MgCuTe2 (Amm2)

MgCuTe2 was modelled from MgAgTe2 (Amm2) by replacing Ag by Cu.

The geometry is from PBEsol (our DFT code, 420 eV cutoff) under symmetry constraints. Values from the hybrid HSE06 (our DFT code) follow a separate relaxation.

Computing times, on virtual CPUs of a shared AMD EPYC server
Method | k-points | One run
PBEsol (our DFT code) | 8×9×9 | 54 s on 1 CPU
r2SCAN (our DFT code) | 8×9×9 | 89 s on 1 CPU
HSE06 (our DFT code) | 7×7×7 | 59 s on 4 CPUs
One run is the wall time to compute the 4-atom cell from scratch, at fixed geometry with those k-points, plus any analysis of its bands, orbitals and charges, which differs between methods.

The plasma energy is the unscreened one, from the bands' slopes on the Fermi surface, which was sampled on a fine grid of its own, and not on the k-mesh. It is not the plasmon's energy, which is shifted by transitions between bands. Among metals that have been measured, Drude fits to optical data mostly come within 10% of such values for simple and noble metals. They are up to about 40% lower for transition metals and their compounds, and lower still for strongly correlated ones. The mean over directions is a root mean square. The resistivity is only the part that phonons cause in a perfect, ordered crystal, by the Boltzmann equation with harmonic phonons and no thermal expansion. In tests, half of 74 compounds measured 1.1 to 2 times r2SCAN's value, or 1.2 to 2.1 times PBEsol's, in part from their defects. A quarter measured more, carbides often several times as much, and a few about a third less than was computed. The mean over directions is the inverse of the mean conductivity, and is near a polycrystal's value. HSE06 tends to make a metal's bands too wide and its moments too large, so a GGA is often nearer to measurement.

data_MgCuTe2
_symmetry_space_group_name_H-M 'Amm2'
_symmetry_Int_Tables_number 38
_cell_length_a 5.087
_cell_length_b 5.452
_cell_length_c 6.795
_cell_angle_alpha 90
_cell_angle_beta 90
_cell_angle_gamma 90
loop_
_atom_site_label
_atom_site_fract_x
_atom_site_fract_y
_atom_site_fract_z
Mg1 0.5 0 0.763
Cu1 0 0 0.9939
Te1 0 0 0.5909
Te2 0.5 0 0.1657

Method | Formation energy (eV/atom) | Volume per atom (Å³) | Resistivity from phonons at 300 K (mean over directions), in μΩ cm | Drude plasma energy (mean over directions), in eV
PBEsol | −0.289 | 23.56 | 52.4 | 3.90
HSE06 | −0.415 | 25.43 | n/a | n/a

It has no band gap in PBEsol, and the states at the Fermi level are mainly Te p. It has none in HSE06 either. GAM in the program VASP has no result, as it relaxes the parent to another structure. SOGGA11 in the program VASP has no result, as it relaxes the parent to another structure.

At 0 K, PBEsol finds no imaginary vibration in a supercell of 72 atoms, though the machine-learned potential PET-MAD-S 1.6 finds almost no stiffness against one strain.